Relaxed structures: K2NiO2

Films of K2NiO2 with (110) faces were cut to different thicknesses. Each has the bulk's composition, and bare surfaces. The in-plane lattice was held at the bulk's, and all atoms relaxed.

K2NiO2 (I4/mmm), spin-polarized, relaxed in HSE06 (our DFT code):
{"group": "I4/mmm", "cell": {"a": 3.96, "c": 12.878}, "sites": [["K", "4e", 0, 0, 0.3422], ["Ni", "2a", 0, 0, 0], ["O", "4e", 0, 0, 0.1312]]}

K2NiO2 (I4/mmm), spin-polarized, relaxed in r2SCAN (our DFT code):
{"group": "I4/mmm", "cell": {"a": 3.925, "c": 12.745}, "sites": [["K", "4e", 0, 0, 0.3451], ["Ni", "2a", 0, 0, 0], ["O", "4e", 0, 0, 0.1323]]}

K2NiO2 (I4/mmm), spin-polarized, relaxed in r2SCAN+rVV10 (our DFT code):
{"group": "I4/mmm", "cell": {"a": 3.887, "c": 12.696}, "sites": [["K", "4e", 0, 0, 0.3448], ["Ni", "2a", 0, 0, 0], ["O", "4e", 0, 0, 0.1327]]}

K2NiO2 (I4/mmm), spin-polarized, relaxed in LDA+U (SIESTA):
{"group": "I4/mmm", "cell": {"a": 3.776, "c": 12.674}, "sites": [["K", "4e", 0, 0, 0.3415], ["Ni", "2a", 0, 0, 0], ["O", "4e", 0, 0, 0.1335]]}

The (110) surface of K2NiO2 (I4/mmm), 5.5 Å film, spin-polarized, relaxed in HSE06 (our DFT code):
10
Lattice="5.6011 0 0 -2.8005 6.4383 0 0 0 15.7693" pbc="T T F"
Ni 2.801 0 6.487
K 0 2.073 6.502
K 2.801 4.365 6.502
O 2.801 1.69 6.563
O 0 4.748 6.563
O 0 1.69 9.207
O 2.801 4.748 9.207
Ni 0 0 9.282
K 2.801 2.073 9.267
K 0 4.365 9.267

The (110) surface of K2NiO2 (I4/mmm), 5.5 Å film, spin-polarized, relaxed in PBEsol (our DFT code):
10
Lattice="5.5387 0 0 -2.7694 6.3084 0 0 0 15.7693" pbc="T T F"
Ni 2.769 0 6.54
K 0 1.969 6.505
K 2.769 4.339 6.505
O 2.769 1.683 6.584
O 0 4.625 6.584
Ni 0 0 9.23
O 0 1.683 9.186
O 2.769 4.625 9.186
K 2.769 1.969 9.264
K 0 4.339 9.264

The (110) surface of K2NiO2 (I4/mmm), 5.5 Å film, spin-polarized, relaxed in r2SCAN (our DFT code):
10
Lattice="5.5516 0 0 -2.7758 6.372 0 0 0 15.7693" pbc="T T F"
Ni 2.776 0 6.526
K 0 2.015 6.496
K 2.776 4.357 6.496
O 2.776 1.686 6.584
O 0 4.686 6.584
Ni 0 0 9.243
O 0 1.686 9.185
O 2.776 4.686 9.185
K 2.776 2.015 9.273
K 0 4.357 9.273

The (110) surface of K2NiO2 (I4/mmm), 5.5 Å film, spin-polarized, relaxed in r2SCAN+rVV10 (our DFT code):
10
Lattice="5.4968 0 0 -2.7484 6.3488 0 0 0 15.7693" pbc="T T F"
Ni 2.748 0 6.541
K 0 2.007 6.496
K 2.748 4.341 6.496
O 2.748 1.684 6.594
O 0 4.664 6.594
Ni 0 0 9.229
O 0 1.684 9.175
O 2.748 4.664 9.175
K 2.748 2.007 9.273
K 0 4.341 9.273

The (110) surface of K2NiO2 (I4/mmm), 5.5 Å film, spin-polarized, relaxed in LDA+U (SIESTA):
10
Lattice="5.3403 0 0 -2.6702 6.3369 0 0 0 15.7693" pbc="T T F"
K 0 2.047 6.531
K 2.67 4.29 6.531
Ni 2.67 0 6.621
O 2.67 1.692 6.647
O 0 4.645 6.647
Ni 0 0 9.148
O 0 1.692 9.122
O 2.67 4.645 9.122
K 2.67 2.047 9.238
K 0 4.29 9.238

The (110) surface of K2NiO2 (I4/mmm), 8.3 Å film, spin-polarized, relaxed in HSE06 (our DFT code):
15
Lattice="5.6011 0 0 -2.8005 6.4383 0 0 0 18.5386" pbc="T T F"
Ni 2.801 0 6.44
O 2.801 1.688 6.519
K 0 2.088 6.503
K 2.801 4.35 6.503
O 0 4.75 6.519
Ni 0 0 9.269
O 0 1.691 9.269
K 2.801 1.999 9.269
K 0 4.439 9.269
O 2.801 4.747 9.269
O 2.801 1.688 12.02
K 0 2.088 12.035
K 2.801 4.35 12.035
O 0 4.75 12.02
Ni 2.801 0 12.099

The (110) surface of K2NiO2 (I4/mmm), 8.3 Å film, spin-polarized, relaxed in PBEsol (our DFT code):
15
Lattice="5.5387 0 0 -2.7694 6.3084 0 0 0 18.5386" pbc="T T F"
Ni 2.769 0 6.501
O 2.769 1.682 6.548
K 0 1.979 6.526
K 2.769 4.329 6.526
O 0 4.626 6.548
Ni 0 0 9.269
O 0 1.685 9.269
K 2.769 1.899 9.269
K 0 4.409 9.269
O 2.769 4.624 9.269
Ni 2.769 0 12.038
O 2.769 1.682 11.991
K 0 1.979 12.012
K 2.769 4.329 12.012
O 0 4.626 11.991

The (110) surface of K2NiO2 (I4/mmm), 8.3 Å film, spin-polarized, relaxed in r2SCAN (our DFT code):
15
Lattice="5.5516 0 0 -2.7758 6.372 0 0 0 18.5386" pbc="T T F"
Ni 2.776 0 6.483
O 2.776 1.684 6.543
K 0 2.025 6.515
K 2.776 4.347 6.515
O 0 4.688 6.543
Ni 0 0 9.269
O 0 1.688 9.269
K 2.776 1.949 9.269
K 0 4.423 9.269
O 2.776 4.684 9.269
O 2.776 1.684 11.995
K 0 2.025 12.024
K 2.776 4.347 12.024
O 0 4.688 11.995
Ni 2.776 0 12.056

The (110) surface of K2NiO2 (I4/mmm), 8.3 Å film, spin-polarized, relaxed in r2SCAN+rVV10 (our DFT code):
15
Lattice="5.4968 0 0 -2.7484 6.3488 0 0 0 18.5386" pbc="T T F"
Ni 2.748 0 6.507
K 0 2.015 6.529
K 2.748 4.334 6.529
O 2.748 1.683 6.562
O 0 4.666 6.562
Ni 0 0 9.269
O 0 1.687 9.269
K 2.748 1.947 9.269
K 0 4.402 9.269
O 2.748 4.662 9.269
Ni 2.748 0 12.032
O 2.748 1.683 11.977
K 0 2.015 12.01
K 2.748 4.334 12.01
O 0 4.666 11.977

The (110) surface of K2NiO2 (I4/mmm), 8.3 Å film, spin-polarized, relaxed in LDA+U (SIESTA):
15
Lattice="5.3403 0 0 -2.6702 6.3369 0 0 0 18.5386" pbc="T T F"
Ni 2.67 0 6.611
O 2.67 1.69 6.646
K 0 2.05 6.611
K 2.67 4.287 6.611
O 0 4.647 6.646
Ni 0 0 9.269
O 0 1.695 9.269
K 2.67 1.991 9.269
K 0 4.346 9.269
O 2.67 4.642 9.269
Ni 2.67 0 11.928
O 2.67 1.69 11.893
K 0 2.05 11.927
K 2.67 4.287 11.927
O 0 4.647 11.893

The (110) surface of K2NiO2 (I4/mmm), 11.1 Å film, spin-polarized, relaxed in HSE06 (our DFT code):
20
Lattice="5.6011 0 0 -2.8005 6.4383 0 0 0 21.3078" pbc="T T F"
Ni 2.801 0 6.437
O 2.801 1.689 6.514
K 0 2.089 6.481
K 2.801 4.349 6.481
O 0 4.75 6.514
Ni 0 0 9.232
O 0 1.69 9.232
O 2.801 4.748 9.232
K 2.801 2.016 9.264
K 0 4.422 9.264
K 0 2.016 12.044
K 2.801 4.422 12.044
Ni 2.801 0 12.076
O 2.801 1.69 12.076
O 0 4.748 12.076
O 0 1.689 14.794
K 2.801 2.089 14.826
K 0 4.349 14.826
O 2.801 4.75 14.794
Ni 0 0 14.871

The (110) surface of K2NiO2 (I4/mmm), 11.1 Å film, spin-polarized, relaxed in PBEsol (our DFT code):
20
Lattice="5.5387 0 0 -2.7694 6.3084 0 0 0 21.3078" pbc="T T F"
Ni 2.769 0 6.516
K 0 1.981 6.518
K 2.769 4.327 6.518
O 2.769 1.682 6.56
O 0 4.626 6.56
Ni 0 0 9.241
O 0 1.684 9.243
O 2.769 4.625 9.243
K 2.769 1.911 9.284
K 0 4.397 9.284
K 0 1.911 12.024
K 2.769 4.397 12.024
Ni 2.769 0 12.067
O 2.769 1.684 12.065
O 0 4.625 12.065
O 0 1.682 14.748
O 2.769 4.626 14.748
Ni 0 0 14.792
K 2.769 1.981 14.79
K 0 4.327 14.79

The (110) surface of K2NiO2 (I4/mmm), 11.1 Å film, spin-polarized, relaxed in r2SCAN (our DFT code):
20
Lattice="5.5516 0 0 -2.7758 6.372 0 0 0 21.3078" pbc="T T F"
Ni 2.776 0 6.496
K 0 2.027 6.503
K 2.776 4.345 6.503
O 2.776 1.685 6.554
O 0 4.687 6.554
Ni 0 0 9.238
O 0 1.687 9.239
O 2.776 4.685 9.239
K 2.776 1.961 9.281
K 0 4.411 9.281
K 0 1.961 12.026
K 2.776 4.411 12.026
Ni 2.776 0 12.07
O 2.776 1.687 12.069
O 0 4.685 12.069
Ni 0 0 14.812
O 0 1.685 14.754
K 2.776 2.027 14.805
K 0 4.345 14.805
O 2.776 4.687 14.754

The (110) surface of K2NiO2 (I4/mmm), 11.1 Å film, spin-polarized, relaxed in r2SCAN+rVV10 (our DFT code):
20
Lattice="5.4968 0 0 -2.7484 6.3488 0 0 0 21.3078" pbc="T T F"
Ni 2.748 0 6.534
K 0 2.018 6.529
K 2.748 4.331 6.529
O 2.748 1.683 6.585
O 0 4.665 6.585
Ni 0 0 9.247
O 0 1.686 9.249
O 2.748 4.663 9.249
K 2.748 1.958 9.296
K 0 4.391 9.296
K 0 1.958 12.012
K 2.748 4.391 12.012
Ni 2.748 0 12.06
O 2.748 1.686 12.059
O 0 4.663 12.059
O 0 1.683 14.722
O 2.748 4.665 14.722
Ni 0 0 14.774
K 2.748 2.018 14.779
K 0 4.331 14.779

The (110) surface of K2NiO2 (I4/mmm), 11.1 Å film, spin-polarized, relaxed in LDA+U (SIESTA):
20
Lattice="5.3403 0 0 -2.6702 6.3369 0 0 0 21.3078" pbc="T T F"
K 0 2.055 6.65
K 2.67 4.282 6.65
Ni 2.67 0 6.684
O 2.67 1.69 6.715
O 0 4.647 6.715
Ni 0 0 9.276
O 0 1.693 9.282
K 2.67 1.998 9.341
K 0 4.339 9.341
O 2.67 4.643 9.282
Ni 2.67 0 12.032
O 2.67 1.693 12.026
K 0 1.998 11.967
K 2.67 4.339 11.967
O 0 4.643 12.026
Ni 0 0 14.623
O 0 1.69 14.593
O 2.67 4.647 14.593
K 2.67 2.055 14.658
K 0 4.282 14.658
